Relaxed structures: MnI2O6

The amount of N in MnI2O6 was varied, by putting it in place of one O atom (site 6 of 6) in cells of 36 and 18 atoms. In each cell the atoms and the lattice relaxed.

MnI2O6 (P21), spin-polarized, not the ground state, relaxed in r2SCAN (VASP) (doubtful):
{"group": "P2_1", "cell": {"a": 5.622, "b": 5.036, "c": 9.681, "beta": 90.28}, "sites": [["I", "2a", 0.2617, 0.0656, 0.5677], ["I", "2a", 0.267, 0.581, 0.8999], ["Mn", "2a", 0.2338, 0.4999, 0.245], ["O", "2a", 0.0103, 0.7345, 0.3797], ["O", "2a", 0.0937, 0.782, 0.7793], ["O", "2a", 0.1541, 0.7149, 0.0615], ["O", "2a", 0.3363, 0.2756, 0.4212], ["O", "2a", 0.4549, 0.2663, 0.1072], ["O", "2a", 0.4613, 0.2249, 0.6916]]}

MnI2O6 (P21), spin-polarized, not the ground state, relaxed in PBEsol (VASP):
{"group": "P2_1", "cell": {"a": 5.537, "b": 4.968, "c": 9.512, "beta": 90.23}, "sites": [["I", "2a", 0.2628, 0.0572, 0.5671], ["I", "2a", 0.2673, 0.5742, 0.8998], ["Mn", "2a", 0.233, 0.5024, 0.2449], ["O", "2a", 0.018, 0.7359, 0.3835], ["O", "2a", 0.0941, 0.7843, 0.7729], ["O", "2a", 0.1438, 0.7164, 0.0638], ["O", "2a", 0.3472, 0.2778, 0.4179], ["O", "2a", 0.4473, 0.2694, 0.1039], ["O", "2a", 0.4604, 0.2271, 0.6973]]}

N substituting for O (site 6 of 6) in MnI2O6 (P21), 4.17% N, spin-polarized, not the ground state, relaxed in r2SCAN (VASP):
36
Lattice="-5.5561 5.0496 0.0153 5.5741 5.0676 -0.0278 0.0713 -5.048 -9.6045" pbc="T T T"
O 0.966 -1.452 -9.034
O 0.882 3.622 -9.035
I 4.114 0.421 -8.705
O 2.558 1.373 -8.669
I -1.421 0.359 -8.618
O -2.987 1.283 -8.551
O 5.07 1.467 -7.557
O -0.462 1.377 -7.453
Mn 1.352 -2.551 -7.264
Mn 1.353 2.527 -7.282
O -2.513 3.674 -6.704
O 3.042 3.663 -6.601
O 0.1 -1.334 -5.956
O 0.119 3.721 -6.025
O 1.924 1.381 -5.586
O -3.655 1.517 -5.498
I -1.407 2.901 -5.472
I 4.181 2.852 -5.432
I 1.5 0.322 -4.172
O -1.801 4.055 -4.114
I 1.595 5.463 -4.092
O 3.765 3.875 -3.981
O -0.053 1.157 -3.676
O 0.071 6.332 -3.505
O 2.591 1.156 -2.968
N -2.766 1.144 -2.837
Mn -1.309 0.028 -2.388
Mn -1.246 5.064 -2.358
O 0.531 3.883 -2.147
O -5.113 4.039 -2.115
O -2.588 3.882 -1.061
O 3.1 3.853 -1.066
I 1.533 2.908 -0.989
I 1.43 8.016 -1.017
O -0.872 1.058 -0.649
O -0.848 6.098 -0.569

N substituting for O (site 6 of 6) in MnI2O6 (P21), 8.33% N, spin-polarized, not the ground state, relaxed in r2SCAN (VASP) (doubtful):
18
Lattice="-0.0372 -5.0727 0.0353 -5.5339 -0.0388 0.0682 0.16 0.0645 -9.5026" pbc="T T T"
O -4.59 -1.451 -8.861
I -1.426 -4.697 -8.52
O -2.983 -3.749 -8.494
O -0.475 -3.634 -7.387
Mn -4.166 -2.561 -7.125
O -2.484 -1.384 -6.527
O -5.396 -1.359 -5.86
O -3.595 -3.583 -5.413
I -1.349 -2.172 -5.337
I -3.94 -4.677 -3.965
O -1.73 -1.034 -3.953
O -5.478 -3.811 -3.401
N -2.745 -3.892 -2.741
Mn -1.275 -5.014 -2.324
O -5.079 -1.085 -2.061
O -2.545 -1.244 -0.986
I -4.11 -2.171 -0.941
O -0.913 -4.084 -0.584
